Computed properties of Ga6BSb7 (R3m)

Ga6BSb7 was modelled from Ga6AlSb7 (R3m; itself made from GaSb by substitution) by replacing Al by B.

How was it computed?
PBE: plane-wave DFT (VASP), gave the structure
PET-MAD-S 1.6: machine-learned potential, relaxed for itself

Computing times, on virtual CPUs of a shared server
Method | k-points | One run
PBE (VASP) | 8×8×8 | 3.6 min on 16 CPUs
PET-MAD-S 1.6 | n/a | under 1 s on 1 CPU
One run is the wall time to compute the 14-atom cell from scratch, at fixed geometry with those k-points, plus any analysis of its bands, orbitals and charges, which differs between methods.

The density of states is a broadened average over interpolated bands, and can be 20% or more from the value at the Fermi level itself.

What does the calculation predict?
Property | PBE | PET-MAD-S 1.6
Formation energy (eV/atom) | −0.008 | −0.088
Volume per atom (Å³) | 28.31 | 27.29
Bulk modulus (GPa) | n/a | 53
Density of states within 0.4 eV of E_F (states/eV per atom) | 0.06 | n/a

It has no band gap in PBE. Local-orbital PBE+D3 in the program CP2K has no result, as it failed a test of convergence.

What is known of its stability?
At 0 K, PET-MAD-S 1.6 finds no imaginary vibration in a supercell of 56 atoms.

Where are the atoms?
The crystal is trigonal (R3m). Its primitive cell in POSCAR format:
Ga6BSb7
1.0
0 3.7288 2.1528
0 -3.7288 2.1528
24.6885 1.2429 -2.1528
B Ga Sb
1 6 7
Direct
0.4277 0.8555 0.2832
0.0019 0.0038 0.0057
0.7174 0.4348 0.1522
0.1397 0.2795 0.4192
0.8553 0.7105 0.5658
0.5708 0.1416 0.7124
0.2864 0.5727 0.859
0.6812 0.3624 0.0437
0.3967 0.7934 0.1902
0.1035 0.207 0.3104
0.819 0.6381 0.4571
0.5346 0.0692 0.6037
0.2501 0.5003 0.7504
0.9657 0.9313 0.897